Tetragonal Zr4Ti4Ag3Au from first principles

Zr4Ti4Ag3Au was modelled from ZrTiAg (P4/nmm) by replacing 25% of the Ag by Cu in an ordered pattern, then replacing Cu by Au.

Method
The geometry is from r2SCAN (our DFT code, 500 eV cutoff) under symmetry constraints. Values from the hybrid HSE06 (our DFT code) and PBEsol (VASP) follow a separate relaxation.

Computing times, on virtual CPUs of a shared AMD EPYC server
Method | k-points | One run
r2SCAN (our DFT code) | 6×6×6 | 1.8 min on 1 CPU
PBEsol (VASP) | 6×6×6 | not given
r2SCAN+SOC (our DFT code) | 6×6×6 | 3.1 min on 2 CPUs
HSE06 (our DFT code) | 6×6×6 | 86 s on 12 CPUs
One run is the wall time to compute the 12-atom cell from scratch, at fixed geometry with those k-points, plus any analysis of its bands, orbitals and charges, which differs between methods.

HSE06 tends to make a metal's bands too wide and its moments too large, so a GGA is often nearer to measurement. The density of states is a broadened average over interpolated bands, and can be 20% or more from the value at the Fermi level itself.

Structure
The crystal is tetragonal (I4mm). Its primitive cell in POSCAR format:
Zr4Ti4Ag3Au
1.0
-3.5071 3.5071 0
-3.5071 -3.5071 0
3.5071 0 9.315
Ti Zr Au Ag
4 4 1 3
Direct
0.2179 0.2179 0.9357
0.7183 0.7183 0.9366
0.2815 0.7815 0.0629
0.7815 0.2815 0.0629
0.8773 0.8773 0.2546
0.3744 0.3744 0.2488
0.6231 0.1231 0.7462
0.1231 0.6231 0.7462
0.044 0.044 0.5881
0.5388 0.5388 0.5775
0.4601 0.9601 0.4202
0.9601 0.4601 0.4202

Properties
Method | Formation energy (eV/atom) | Volume per atom (Å³) | Density of states within 0.4 eV of E_F (states/eV per atom)
r2SCAN | −0.144 | 19.10 | 0.81
HSE06 | −0.133 | 19.09 | 0.53
PBEsol | −0.157 | 18.47 | 0.89

It has no band gap in r2SCAN, and the states at the Fermi level are mainly Ti d and Zr d. It has none in HSE06 either. The force field EAM has no result, as it relaxes the crystal to another structure.

Stability
At 0 K, the machine-learned potential SevenNet-l3i5 finds no imaginary vibration in a supercell of 48 atoms.